Relaxed structures: PdPtIn2

In PdPtIn2, a fraction x of the Pt atoms was replaced by Au. Every composition used one cell of 12 atoms with 3 of these sites, and the atoms and the lattice relaxed.

PdPtIn2 (Immm), relaxed in PBEsol (our DFT code):
{"group": "Immm", "cell": {"a": 4.594, "b": 4.605, "c": 6.526}, "sites": [["In", "4j", 0, 0.5, 0.2502], ["Pd", "2c", 0, 0, 0.5], ["Pt", "2a", 0, 0, 0]]}

PdPtIn2 (Immm), relaxed in r2SCAN (our DFT code):
{"group": "Immm", "cell": {"a": 4.621, "b": 4.632, "c": 6.555}, "sites": [["In", "4j", 0, 0.5, 0.2502], ["Pd", "2c", 0, 0, 0.5], ["Pt", "2a", 0, 0, 0]]}

PdPtIn2 (Immm), relaxed in HSE06 (our DFT code):
{"group": "Immm", "cell": {"a": 4.626, "b": 4.631, "c": 6.55}, "sites": [["In", "4j", 0, 0.5, 0.2503], ["Pd", "2c", 0, 0, 0.5], ["Pt", "2a", 0, 0, 0]]}

Pd3Pt2AuIn6 (Immm), relaxed in optPBE-vdW (VASP):
{"group": "Immm", "cell": {"a": 4.732, "b": 6.814, "c": 14.029}, "sites": [["Au", "2a", 0, 0, 0], ["In", "4h", 0, 0.2398, 0.5], ["In", "8l", 0, 0.2553, 0.1705], ["Pd", "2d", 0, 0.5, 0], ["Pd", "4j", 0, 0.5, 0.341], ["Pt", "4i", 0, 0, 0.3323]]}

Pd3Pt2AuIn6 (Immm), relaxed in r2SCAN (our DFT code):
{"group": "Immm", "cell": {"a": 4.629, "b": 6.684, "c": 13.876}, "sites": [["Au", "2a", 0, 0, 0], ["In", "4h", 0, 0.2397, 0.5], ["In", "8l", 0, 0.2549, 0.1706], ["Pd", "2d", 0, 0.5, 0], ["Pd", "4j", 0, 0.5, 0.3421], ["Pt", "4i", 0, 0, 0.3326]]}

Pd3Pt2AuIn6 (Immm), relaxed in HSE06 (our DFT code):
{"group": "Immm", "cell": {"a": 4.628, "b": 6.673, "c": 13.905}, "sites": [["Au", "2a", 0, 0, 0], ["In", "4h", 0, 0.2394, 0.5], ["In", "8l", 0, 0.255, 0.171], ["Pd", "2d", 0, 0.5, 0], ["Pd", "4j", 0, 0.5, 0.3424], ["Pt", "4i", 0, 0, 0.333]]}

Pd3PtAu2In6 (Immm), relaxed in r2SCAN (our DFT code):
{"group": "Immm", "cell": {"a": 4.683, "b": 6.648, "c": 14.095}, "sites": [["Au", "4i", 0, 0, 0.3347], ["In", "4h", 0, 0.26, 0.5], ["In", "8l", 0, 0.2444, 0.1628], ["Pd", "2d", 0, 0.5, 0], ["Pd", "4j", 0, 0.5, 0.3235], ["Pt", "2a", 0, 0, 0]]}

PdAuIn2 (Immm), relaxed in PBEsol (our DFT code):
{"group": "Immm", "cell": {"a": 4.686, "b": 4.695, "c": 6.652}, "sites": [["Au", "2a", 0, 0, 0], ["In", "4j", 0, 0.5, 0.2497], ["Pd", "2c", 0, 0, 0.5]]}

PdAuIn2 (Immm), relaxed in optPBE-vdW (VASP):
{"group": "Immm", "cell": {"a": 4.81, "b": 4.818, "c": 6.827}, "sites": [["Au", "2a", 0, 0, 0], ["In", "4j", 0, 0.5, 0.2503], ["Pd", "2c", 0, 0, 0.5]]}
